Crystal record: La5ScIn2N2 (I4/mmm)

La5ScIn2N2 was built from Sc3InN (Pm-3m) by replacing 83.3% of the Sc by La in an ordered pattern.

Our DFT code relaxed the cell in r2SCAN, with our DFT code's soft PAW datasets, plane waves to 500 eV, Gaussian smearing of 0.1 eV. A copy was also relaxed with the hybrid HSE06 (our DFT code), PBEsol (our DFT code) and the machine-learned potential PET-OMat-S.

Computing times, on virtual CPUs of a shared AMD EPYC server
Method | k-points | One run
r2SCAN (our DFT code) | 7×7×7 | 1.7 min on 1 CPU
PBEsol (our DFT code) | 7×7×7 | 54 s on 1 CPU
r2SCAN+SOC (our DFT code) | 7×7×7 | 2.2 min on 2 CPUs
TM (VASP) | 7×7×7 | not given
HSE06 (our DFT code) | 7×7×7 | 50 s on 12 CPUs
HISS (our DFT code) | 7×7×7 | 57 s on 12 CPUs
PET-OMat-S | n/a | under 1 s on 1 CPU
One run is the wall time to compute the 10-atom cell from scratch, at fixed geometry with those k-points, plus any analysis of its bands, orbitals and charges, which differs between methods.

HSE06 tends to make a metal's bands too wide and its moments too large, so a GGA is often nearer to measurement. The density of states is a broadened average over interpolated bands, and can be 20% or more from the value at the Fermi level itself.

data_La5ScIn2N2
_symmetry_space_group_name_H-M 'I4/mmm'
_symmetry_Int_Tables_number 139
_cell_length_a 7.258
_cell_length_b 7.258
_cell_length_c 9.701
_cell_angle_alpha 90
_cell_angle_beta 90
_cell_angle_gamma 90
loop_
_atom_site_label
_atom_site_fract_x
_atom_site_fract_y
_atom_site_fract_z
N1 0 0 0.2759
La1 0.25 0.25 0.25
Sc1 0 0 0.5
La2 0 0 0
In1 0 0.5 0

Property | r2SCAN | HSE06 | PBEsol | PET-OMat-S
Formation energy (eV/atom) | −1.041 | −0.984 | −0.938 | −0.914
Volume per atom (Å³) | 25.55 | 25.45 | 24.50 | 25.56
Bulk modulus (GPa) | n/a | 75 | 76 | 68
Density of states within 0.4 eV of E_F (states/eV per atom) | 0.50 | 0.40 | 0.58 | n/a
Shear modulus (GPa) | n/a | 49 | 46 | 43
Debye temperature from elasticity (K) | n/a | 309 | 298 | 290

It has no band gap in r2SCAN, and the states at the Fermi level are mainly La d. It has none in HSE06 or HISS either.

At 0 K, r2SCAN finds no imaginary vibration at the zone centre.